BaSr2TaN3 (Amm2)

This crystal was modelled from Ca3NbN3 (Cmcm) by replacing Ca by Sr, then replacing Nb by Ta, then replacing 33.3% of the Sr by Ba in an ordered pattern.

How was it computed?
HSE06: hybrid DFT (VASP), gave the structure
G0W0@r2SCAN: many-body GW (VASP), at the HSE06 geometry

Computing times, on virtual CPUs of a shared Intel Xeon server
Method | k-points | One run
HSE06 (VASP) | 2×2×3 | 5.2 min on 16 CPUs
r2SCAN (VASP) | 4×4×5 | 3.9 min on 4 CPUs
LAK (VASP) | 4×4×5 | 15 min on 1 CPU
SCAN0 (VASP) | 2×2×3 | 5.1 min on 12 CPUs
G0W0@r2SCAN (VASP) | 2×2×3 | 19 min on 16 CPUs
evGW@r2SCAN (VASP) | 2×2×2 | 17 min on 16 CPUs
One run is the wall time to compute the 14-atom cell from scratch, at fixed geometry with those k-points, plus any analysis of its bands, orbitals and charges, which differs between methods. Semilocal runs correct the energies, forces and stresses of HSE06 (VASP) for a coarse k-mesh, and a single run's time leaves them out.

The G0W0@r2SCAN gap is rough, as its basis and k-mesh aren't fully converged. The HSE06 k-mesh is coarse, which can put its gap about 0.05 eV off.

Where are the atoms?
{"space_group": "Amm2 (No. 38)", "abc_angstrom": [5.685, 9.186, 11.344], "angles": [90, 90, 90], "sites": [["N", "2a", 0, 0, 0.1243], ["N", "2b", 0.5, 0, 0.8724], ["N", "4d", 0, 0.1874, 0.3755], ["N", "4e", 0.5, 0.3089, 0.1284], ["Sr", "2a", 0, 0, 0.8912], ["Sr", "2b", 0.5, 0, 0.1066], ["Sr", "4d", 0, 0.2879, 0.1114], ["Ba", "4e", 0.5, 0.2043, 0.3882], ["Ta", "2a", 0, 0, 0.2975], ["Ta", "2b", 0.5, 0, 0.701]]}

What does the calculation predict?
Band gap (eV): HSE06 gives 1.53, G0W0@r2SCAN gives 1.74
Formation energy (eV/atom): HSE06 gives −0.916
Volume per atom (Å³): HSE06 gives 21.16
Harmonic-mean electron mass (m_e): HSE06 gives 0.697

In HSE06 the gap is indirect. evGW@r2SCAN tends to overestimate gaps. The self-consistent evGW@r2SCAN in the program VASP gives a band gap of 1.88 eV. SG4 typically makes a semiconductor's gap 1.2 eV too narrow. SG4 in the program VASP disagrees on the band gap, giving 0.76 eV. PBEsol in the program VASP disagrees on the band gap, giving 0.76 eV.

What is known of its stability?
At 0 K, the machine-learned potential PET-MAD-S 1.6+D3(BJ) finds no imaginary vibration in a supercell of 28 atoms. Its HSE06 energy of mixing from Sr3TaN3 and Ba3TaN3 in the Cmcm structure is +22 meV/atom.